Relaxed structures: HfVS2Se2

One point defect at a time was put into a sheet of HfVS2Se2: S vacancy (next to 1 Hf and 2 V); V vacancy; Hf vacancy. The perfect cell has 36 atoms. Its lattice was held, and the atoms relaxed.

A neutral S vacancy (next to 1 Hf and 2 V) in a sheet of HfVS2Se2, 36-atom cell, spin-polarized, relaxed in PBEsol:
35
Lattice="10.3513 5.9981 0 -10.3513 5.9981 0 0 0 16.1002" pbc="T T F"
Se 1.725 6.705 6.443
Se -0.026 4.017 6.547
Se 3.476 4.017 6.547
Se -3.429 4.06 6.543
Se 6.88 4.06 6.543
Se -4.988 7.037 6.484
Se 8.438 7.037 6.484
Se -6.925 4.115 6.584
Se -1.713 6.951 6.556
Se 5.163 6.951 6.556
Se 0.024 10.113 6.584
Se -8.626 6.816 6.748
V -6.505 6.13 7.906
V 9.956 6.13 7.906
Hf 1.725 8.623 7.947
Hf -5.198 3.026 8.246
Hf 1.725 2.99 8.244
V -0.134 5.93 8.151
V 3.585 5.93 8.151
V -3.313 5.989 8.178
V 6.763 5.989 8.178
Hf -1.703 9.024 8.246
Hf -1.767 3.1 8.3
Hf 5.217 3.1 8.3
S 1.725 5.128 9.444
S -0.045 1.789 9.539
S -5.158 5.179 9.491
S 8.609 5.179 9.491
S -6.855 7.787 9.539
S -3.404 7.918 9.633
S 0.046 7.914 9.577
S 3.404 7.914 9.577
S 6.855 7.918 9.633
S -1.713 5.124 9.672
S 5.164 5.124 9.672

A neutral V vacancy in a sheet of HfVS2Se2, 36-atom cell, spin-polarized, relaxed in PBEsol:
35
Lattice="10.3513 5.9981 0 -10.3513 5.9981 0 0 0 16.1002" pbc="T T F"
Se -3.381 4.04 6.54
Se 3.381 4.04 6.54
Se -6.836 4.123 6.474
Se 6.836 4.123 6.474
Se -1.69 6.903 6.471
Se 1.69 6.903 6.471
Se 0 10.197 6.478
Se 0 3.954 6.561
Se -5.114 6.896 6.597
Se 5.114 6.896 6.597
Se -8.348 6.974 6.587
Se 8.348 6.974 6.587
V -3.212 5.969 8.115
V 0 5.972 8.105
V 3.212 5.969 8.115
Hf -1.684 9.081 8.083
Hf 1.684 9.081 8.083
Hf -5.141 8.995 8.18
Hf 5.141 8.995 8.18
Hf -1.677 2.917 8.341
Hf 1.677 2.917 8.341
V -6.959 6.019 8.269
V 6.959 6.019 8.269
S -5.046 5.137 9.394
S 5.046 5.137 9.394
S -8.397 5.033 9.548
S 8.397 5.033 9.548
S -3.377 7.88 9.507
S 0 7.929 9.496
S 3.377 7.88 9.507
S -1.674 5.123 9.558
S 1.674 5.123 9.558
S -6.824 7.883 9.648
S 6.824 7.883 9.648
S 0 1.953 9.746

A neutral Hf vacancy in a sheet of HfVS2Se2, 36-atom cell, spin-polarized, relaxed in PBEsol:
35
Lattice="10.3513 5.9981 0 -10.3513 5.9981 0 0 0 16.1002" pbc="T T F"
Se -3.556 4.067 6.506
Se -0.001 4.054 6.512
Se 3.442 4.054 6.513
Se 6.994 4.066 6.508
Se -8.634 6.934 6.544
Se -5.197 6.922 6.54
Se 8.634 6.92 6.54
Se 1.719 6.795 6.597
Se -1.68 6.877 6.6
Se 5.118 6.877 6.6
Se 0.19 10.111 6.587
Se 3.249 10.11 6.586
V -3.646 6.054 8.11
V 7.084 6.057 8.108
Hf 1.72 2.948 8.215
Hf -1.76 3.119 8.201
Hf 5.199 3.118 8.205
V -6.998 5.892 8.168
Hf -1.584 8.947 8.172
Hf 5.024 8.947 8.172
V 0.098 11.889 8.178
V 0.154 6.087 8.253
V 3.284 6.087 8.253
S -8.63 5.107 9.465
S -5.248 5.09 9.502
S 8.687 5.092 9.501
S -1.792 5.169 9.46
S 5.23 5.171 9.461
S -3.425 7.901 9.532
S 0.132 7.861 9.528
S 3.307 7.862 9.528
S 6.865 7.902 9.531
S -0.046 1.911 9.551
S 1.719 5.029 9.59
S -6.866 7.908 9.553
